Relaxed structures: SnGe3Si12

One point defect at a time was put into SnGe3Si12: Si vacancy (site 2 of 12); Ge vacancy (site 1 of 3). The perfect cell has 48 atoms. Its lattice was held, and the atoms relaxed.

SnGe3Si12 (P1), relaxed in PBEsol:
48
Lattice="5.8696 -3.3902 0.0004 0.0012 -6.7783 -0.0004 -0.0029 2.258 -25.653" pbc="T T T"
Si 3.911 -6.782 -24.084
Si 1.954 -3.393 -24.084
Si -0.003 -0.003 -24.084
Ge 5.867 -7.912 -23.281
Ge 3.911 -4.523 -23.281
Ge 1.954 -1.133 -23.281
Si -0.001 -4.521 -20.878
Si 3.911 -4.521 -20.878
Si 1.954 -1.132 -20.878
Si 1.955 -5.65 -20.128
Si -0.002 -2.26 -20.128
Si 3.911 -2.261 -20.128
Si 1.956 -5.649 -17.772
Si -0.001 -2.26 -17.772
Si 3.911 -2.261 -17.772
Si 3.912 -6.778 -17.023
Si 1.955 -3.389 -17.023
Si -0.002 0.001 -17.023
Ge 3.913 -6.777 -14.618
Ge 1.956 -3.388 -14.618
Ge -0.001 0.002 -14.618
Si -0.001 -4.517 -13.815
Si 3.912 -4.518 -13.814
Si 1.955 -1.129 -13.814
Sn 0.001 -4.518 -11.236
Sn 3.913 -4.519 -11.236
Sn 1.957 -1.129 -11.236
Si 5.868 -5.65 -10.173
Si 1.955 -5.649 -10.173
Si 3.911 -2.261 -10.173
Si 1.957 -5.649 -7.838
Si 0 -2.26 -7.838
Si 3.913 -2.26 -7.837
Si 3.914 -6.779 -7.089
Si 1.957 -3.39 -7.089
Si 0 0 -7.089
Ge 3.914 -6.78 -4.685
Ge 1.957 -3.39 -4.685
Ge 0 -0.001 -4.685
Si 0 -4.52 -3.881
Si 3.913 -4.521 -3.88
Si 1.956 -1.131 -3.88
Si 0.001 -4.52 -1.533
Si 3.913 -4.521 -1.532
Si 1.956 -1.131 -1.532
Si 1.957 -5.65 -0.779
Si 0 -2.261 -0.779
Si 3.913 -2.262 -0.779

A neutral Si vacancy (site 2 of 12) in SnGe3Si12 (P1), 48-atom cell, spin-polarized, relaxed in PBEsol:
47
Lattice="5.8696 -3.3902 0.0004 0.0012 -6.7783 -0.0004 -0.0029 2.258 -25.653" pbc="T T T"
Si 3.935 -6.794 -23.883
Si 1.954 -3.362 -23.884
Si 5.842 -3.405 -23.883
Ge 0.048 -4.548 -23.038
Ge 3.86 -4.549 -23.038
Ge 1.953 -1.072 -23.037
Si 0.121 -4.589 -20.593
Si 3.789 -4.589 -20.592
Si 1.954 -0.988 -20.59
Si 5.867 -5.649 -20.082
Si 3.911 -2.259 -20.082
Si 1.955 -5.648 -19.02
Si -0.002 -2.26 -17.765
Si 3.912 -2.26 -17.764
Si 3.776 -6.701 -17.283
Si 1.955 -3.548 -17.287
Si 0.135 0.078 -17.284
Ge 3.862 -6.751 -14.832
Ge 1.956 -3.451 -14.834
Ge 0.05 0.028 -14.833
Si 5.843 -7.895 -13.986
Si 3.939 -4.505 -13.987
Si 1.956 -1.163 -13.986
Sn 5.855 -7.902 -11.363
Sn 3.928 -4.512 -11.363
Sn 1.956 -1.15 -11.36
Si 5.868 -5.652 -10.205
Si 1.957 -5.649 -10.248
Si 3.914 -2.263 -10.205
Si 1.957 -5.649 -7.868
Si 5.868 -5.651 -7.84
Si 3.914 -2.262 -7.84
Si 3.908 -6.779 -7.062
Si 1.956 -3.392 -7.063
Si 0.005 0 -7.063
Ge 3.908 -6.78 -4.623
Ge 1.957 -3.389 -4.622
Ge 0.005 -0.001 -4.623
Si 5.869 -7.909 -3.791
Si 3.914 -4.519 -3.791
Si 1.956 -1.132 -3.767
Si 5.869 -7.908 -1.414
Si 3.914 -4.519 -1.414
Si 1.956 -1.131 -1.374
Si 5.856 -5.657 -0.612
Si 1.957 -5.633 -0.615
Si 3.926 -2.268 -0.612

A neutral Ge vacancy (site 1 of 3) in SnGe3Si12 (P1), 48-atom cell, spin-polarized, relaxed in PBEsol:
47
Lattice="5.8696 -3.3902 0.0004 0.0012 -6.7783 -0.0004 -0.0029 2.258 -25.653" pbc="T T T"
Si 4.227 -6.713 -23.998
Si 1.641 -3.324 -23.999
Si -0.002 0.443 -23.61
Ge 3.827 -4.402 -23.324
Ge 2.039 -1.013 -23.324
Si 5.866 -1.543 -21.334
Si 3.88 -4.769 -20.953
Si 1.985 -1.379 -20.953
Si 5.867 -5.994 -20.431
Si 1.913 -5.902 -20.243
Si 3.952 -2.513 -20.243
Si -0.002 -2.481 -18.001
Si 1.933 -5.811 -17.881
Si 3.933 -2.422 -17.881
Si 5.867 -3.596 -17.156
Si 3.913 -6.934 -17.144
Si 1.953 -3.545 -17.144
Ge 3.912 -6.879 -14.712
Ge 1.955 -3.49 -14.712
Ge -0.002 -0.129 -14.719
Si 5.868 -8.017 -13.9
Si 3.907 -4.619 -13.876
Si 1.958 -1.229 -13.876
Sn 0 -4.53 -11.286
Sn 3.911 -4.531 -11.268
Sn 1.958 -1.142 -11.268
Si 1.95 -5.658 -10.158
Si -0.001 -2.27 -10.153
Si 3.917 -2.269 -10.157
Si 1.954 -5.583 -7.799
Si 0 -2.191 -7.788
Si 3.916 -2.195 -7.799
Si 3.909 -6.708 -7.026
Si 1.961 -3.318 -7.026
Si -0.001 0.081 -7.003
Ge 3.906 -6.651 -4.601
Ge 1.965 -3.262 -4.601
Ge 0 0.151 -4.564
Si 3.92 -4.395 -3.764
Si 1.95 -1.006 -3.764
Si 0.001 -4.337 -3.745
Si 1.947 -7.704 -1.396
Si 3.925 -4.315 -1.396
Si 0.001 -4.237 -1.364
Si 3.937 -8.831 -0.677
Si 1.935 -5.441 -0.677
Si 0.001 -1.947 -0.458
